Relaxed structures: Hf2Pd

The amount of Zr in Hf2Pd was varied, by putting it in place of one Hf atom in cells of 27, 15 and 6 atoms. In each cell the atoms and the lattice relaxed.

Hf2Pd (I4/mmm), relaxed in r2SCAN (VASP):
{"group": "I4/mmm", "cell": {"a": 3.263, "c": 10.8}, "sites": [["Hf", "4e", 0, 0, 0.3418], ["Pd", "2a", 0, 0, 0]]}

Hf2Pd (I4/mmm), relaxed in PW91 (VASP):
{"group": "I4/mmm", "cell": {"a": 3.289, "c": 10.835}, "sites": [["Hf", "4e", 0, 0, 0.3416], ["Pd", "2a", 0, 0, 0]]}

Zr substituting for Hf in Hf2Pd (I4/mmm), 5.56% Zr, relaxed in r2SCAN (VASP):
{"group": "I4mm", "cell": {"a": 9.817, "c": 10.761}, "sites": [["Hf", "2a", 0, 0, 0.3424], ["Hf", "8c", 0.1665, 0.1665, 0.1583], ["Hf", "8c", 0.1673, 0.1673, 0.8424], ["Hf", "8d", 0, 0.3333, 0.3421], ["Hf", "8d", 0, 0.3341, 0.658], ["Pd", "2a", 0, 0, 0.9983], ["Pd", "8c", 0.1688, 0.1688, 0.4992], ["Pd", "8d", 0, 0.3327, 0.0001], ["Zr", "2a", 0, 0, 0.6586]]}

Zr substituting for Hf in Hf2Pd (I4/mmm), 5.56% Zr, relaxed in PBEsol (Quantum ESPRESSO):
{"group": "I4mm", "cell": {"a": 9.781, "c": 10.618}, "sites": [["Hf", "2a", 0, 0, 0.3429], ["Hf", "8c", 0.1665, 0.1665, 0.158], ["Hf", "8c", 0.1672, 0.1672, 0.8426], ["Hf", "8d", 0, 0.3333, 0.3424], ["Hf", "8d", 0, 0.3339, 0.6576], ["Pd", "2a", 0, 0, 0.9984], ["Pd", "8c", 0.1682, 0.1682, 0.4995], ["Pd", "8d", 0, 0.3328, 0], ["Zr", "2a", 0, 0, 0.6585]]}

Zr substituting for Hf in Hf2Pd (I4/mmm), 10% Zr, relaxed in r2SCAN (VASP):
{"group": "I4", "cell": {"a": 7.315, "c": 10.796}, "sites": [["Hf", "2a", 0, 0, 0.8583], ["Hf", "8c", 0.0991, 0.7002, 0.0419], ["Hf", "8c", 0.101, 0.6987, 0.3572], ["Pd", "2a", 0, 0, 0.2019], ["Pd", "8c", 0.1016, 0.6969, 0.7007], ["Zr", "2a", 0, 0, 0.5405]]}

Zr substituting for Hf in Hf2Pd (I4/mmm), 10% Zr, relaxed in PBEsol (Quantum ESPRESSO):
{"group": "I4", "cell": {"a": 7.294, "c": 10.623}, "sites": [["Hf", "2a", 0, 0, 0.8577], ["Hf", "8c", 0.0993, 0.7003, 0.0423], ["Hf", "8c", 0.1009, 0.6989, 0.3572], ["Pd", "2a", 0, 0, 0.2018], ["Pd", "8c", 0.1012, 0.6975, 0.7004], ["Zr", "2a", 0, 0, 0.5408]]}

Zr substituting for Hf in Hf2Pd (I4/mmm), 25% Zr, relaxed in r2SCAN (VASP):
6
Lattice="3.284 3.284 0 3.282 -3.282 0 -1.642 -1.642 -5.3935" pbc="T T T"
Hf 0 0 -3.685
Zr 3.283 0.001 -3.674
Hf 1.641 -1.641 -1.689
Hf 1.642 1.642 -1.686
Pd 0 0 -0.018
Pd 3.283 0.001 -0.035

Zr substituting for Hf in Hf2Pd (I4/mmm), 25% Zr, relaxed in PBEsol (Quantum ESPRESSO):
6
Lattice="3.2698 3.2698 0 3.2674 -3.2674 0 -1.6349 -1.6349 -5.3134" pbc="T T T"
Hf 0 0 -3.637
Zr 3.269 0.001 -3.621
Hf 1.634 -1.634 -1.666
Hf 1.635 1.635 -1.666
Pd 0 0 -0.01
Pd 3.269 0.001 -0.027

Zr substituting for Hf in Hf2Pd (I4/mmm), 25% Zr, relaxed in PW91 (VASP):
6
Lattice="3.3043 3.3043 0 3.3022 -3.3022 0 -1.6521 -1.6521 -5.4147" pbc="T T T"
Hf 0 0 -3.698
Zr 3.303 0.001 -3.685
Hf 1.651 -1.651 -1.702
Hf 1.652 1.652 -1.7
Pd 0 0 -0.013
Pd 3.303 0.001 -0.031
